Relaxed structures: Ag2PdSn

A uniaxial stress strained Ag2PdSn along [001]. Positive strain is tensile. Indices refer to the conventional cell of the ordered crystal (Pm). The atoms and the rest of the lattice relaxed, so that the only stress is the imposed one.

Ag2PdSn (Pm), relaxed in PBEsol (VASP):
{"group": "Pm", "cell": {"a": 5.124, "b": 4.644, "c": 5.781, "beta": 90.55}, "sites": [["Ag", "1a", 0.1517, 0, 0.2577], ["Ag", "1b", 0.3288, 0.5, 0.0129], ["Ag", "1b", 0.8345, 0.5, 0.2472], ["Ag", "1b", 0.8489, 0.5, 0.7439], ["Pd", "1a", 0.1712, 0, 0.7518], ["Pd", "1a", 0.654, 0, 0.4924], ["Sn", "1a", 0.6688, 0, 0.9789], ["Sn", "1b", 0.342, 0.5, 0.5152]]}

Ag2PdSn (Pm), -1% uniaxial strain along [001], relaxed in PBEsol (VASP):
{"group": "Pm", "cell": {"a": 5.152, "b": 4.655, "c": 5.723, "beta": 90.6}, "sites": [["Ag", "1a", 0.1494, 0, 0.2579], ["Ag", "1b", 0.3298, 0.5, 0.0145], ["Ag", "1b", 0.8355, 0.5, 0.2464], ["Ag", "1b", 0.8508, 0.5, 0.7435], ["Pd", "1a", 0.1709, 0, 0.7525], ["Pd", "1a", 0.6522, 0, 0.4907], ["Sn", "1a", 0.6677, 0, 0.9783], ["Sn", "1b", 0.3436, 0.5, 0.5162]]}

Ag2PdSn (Pm), -2% uniaxial strain along [001], relaxed in PBEsol (VASP):
{"group": "Pm", "cell": {"a": 5.176, "b": 4.667, "c": 5.665, "beta": 90.63}, "sites": [["Ag", "1a", 0.1474, 0, 0.258], ["Ag", "1b", 0.3308, 0.5, 0.0158], ["Ag", "1b", 0.8366, 0.5, 0.2459], ["Ag", "1b", 0.8524, 0.5, 0.7433], ["Pd", "1a", 0.1705, 0, 0.7532], ["Pd", "1a", 0.6506, 0, 0.4889], ["Sn", "1a", 0.6667, 0, 0.9778], ["Sn", "1b", 0.345, 0.5, 0.517]]}

Ag2PdSn (Pm), -3% uniaxial strain along [001], relaxed in PBEsol (VASP):
{"group": "Pm", "cell": {"a": 5.201, "b": 4.68, "c": 5.607, "beta": 90.63}, "sites": [["Ag", "1a", 0.1454, 0, 0.2585], ["Ag", "1b", 0.3315, 0.5, 0.0172], ["Ag", "1b", 0.8374, 0.5, 0.2451], ["Ag", "1b", 0.8541, 0.5, 0.7427], ["Pd", "1a", 0.1703, 0, 0.7541], ["Pd", "1a", 0.6487, 0, 0.4871], ["Sn", "1a", 0.6661, 0, 0.9772], ["Sn", "1b", 0.3465, 0.5, 0.5181]]}

Ag2PdSn (Pm), -3% uniaxial strain along [001], other dimensions held, relaxed in PBEsol (VASP):
{"group": "Pm", "cell": {"a": 5.125, "b": 4.644, "c": 5.607, "beta": 90.52}, "sites": [["Ag", "1a", 0.1488, 0, 0.2569], ["Ag", "1b", 0.3329, 0.5, 0.0145], ["Ag", "1b", 0.8382, 0.5, 0.2468], ["Ag", "1b", 0.8504, 0.5, 0.7446], ["Pd", "1a", 0.1686, 0, 0.7529], ["Pd", "1a", 0.651, 0, 0.4887], ["Sn", "1a", 0.6663, 0, 0.9795], ["Sn", "1b", 0.3438, 0.5, 0.516]]}
